Crystal record: Hf3NbO8 (I-42m)

Hf3NbO8 was derived from Hf3ZrO8 (I-42m; itself made from HfO2 by substitution) by replacing Zr by Nb.

The DFT code relaxed the cell in PBE, with the DFT code's soft PAW datasets, plane waves to 420 eV, Gaussian smearing of 0.1 eV. A copy was also relaxed with the machine-learned potential SevenNet-l3i5 and r2SCAN.

Computing times, on virtual CPUs of a shared Intel Xeon (Granite Rapids) server
Method | k-points | One run
PBE | 9×9×9 | 4.2 min on 1 CPU
r2SCAN | 9×9×9 | 3.2 min on 1 CPU
SevenNet-l3i5 | n/a | 1 s on 1 CPU
One run is the wall time to compute the 12-atom cell from scratch, at fixed geometry with those k-points, plus any analysis of its bands, orbitals and charges, which differs between methods.

The density of states is a broadened average over interpolated bands, and can be 20% or more from the value at the Fermi level itself. The orbitals' densities at the program's own Fermi level add up to more than the PBE density of states. Two such values in three are over 10% too low, and some by half.

Property | PBE | SevenNet-l3i5 | r2SCAN
Formation energy (eV/atom) | −3.113 | −3.173 | −3.437
Volume per atom (Å³) | 11.32 | 11.36 | 11.03
Density of states within 0.4 eV of E_F (states/eV per atom) | 0.34 | n/a | 0.33
Highest phonon at Γ (cm⁻¹) | 682 | 678 | n/a

It has no band gap in PBE, and the states at the Fermi level are mainly Nb d.

At 0 K, PBE finds it unstable, with imaginary vibration at the zone centre (down to 58i cm⁻¹).

The crystal is tetragonal (I-42m). Its primitive cell in POSCAR format:
Hf3NbO8
1.0
-2.5468 2.5468 5.2358
2.5468 -2.5468 5.2358
2.5468 2.5468 -5.2358
O Nb Hf
8 1 3
Direct
0.6183 0.6183 0.544
0.1664 0.6435 0
0.9257 0.3817 0
0.3565 0.3565 0.5229
0.0743 0.0743 0.456
0.6435 0.1664 0
0.3817 0.9257 0
0.8336 0.8336 0.4771
0.5 0.5 0
0.25 0.75 0.5
0 0 0
0.75 0.25 0.5